Crystal record: ScBi3O6 (R3)

This crystal was derived from ScIn3O6 (R3; itself made from In2O3 by substitution) by replacing In by Bi.

Method
PBE: plane-wave DFT (VASP), gave the structure
HSEsol: hybrid DFT (VASP), at the PBE geometry
MACE-MPA-0+D3(BJ): machine-learned potential, relaxed for itself

Computing times, on virtual CPUs of a shared server
Method | k-points | One run
PBE (VASP) | 6×6×6 | 4.7 min on 1 CPU
TPSS (VASP) | 6×6×6 | 5.5 min on 2 CPUs
HSEsol (VASP) | 3×3×3 | 7.9 min on 2 CPUs
MACE-MPA-0+D3(BJ) | n/a | under 1 s on 1 CPU
One run is the wall time to compute the 10-atom cell from scratch, at fixed geometry with those k-points, plus any analysis of its bands, orbitals and charges, which differs between methods.

Spin-orbit coupling is left out of the properties listed below, though the crystal holds Bi.

Structure
The crystal is trigonal (R3). Its primitive cell in JSON:
{"lattice_angstrom": [[3.0061, 1.7356, -5.0161], [0.0, -3.4712, -5.0161], [-3.0061, 1.7356, -5.0161]], "species": ["O", "O", "O", "O", "O", "O", "Sc", "Bi", "Bi", "Bi"], "fractional": [[0.0039, 0.7634, 0.4772], [0.7634, 0.4772, 0.0039], [0.4772, 0.0039, 0.7634], [0.9363, 0.3134, 0.5075], [0.5075, 0.9363, 0.3134], [0.3134, 0.5075, 0.9363], [0.6446, 0.6446, 0.6446], [0.8565, 0.8565, 0.8565], [0.3573, 0.3573, 0.3573], [0.1398, 0.1398, 0.1398]]}

Stability
At 0 K, MACE-MPA-0+D3(BJ) finds no imaginary vibration in a supercell of 80 atoms.

Properties
Method | Band gap (eV) | Formation energy (eV/atom) | Volume per atom (Å³) | Bulk modulus (GPa)
PBE | 2.35 | −1.744 | 15.70 | n/a
HSEsol | 3.27 | n/a | n/a | n/a
MACE-MPA-0+D3(BJ) | n/a | −1.992 | 15.24 | 97

In PBE the gap is nearly direct; the valence edge is mainly O p.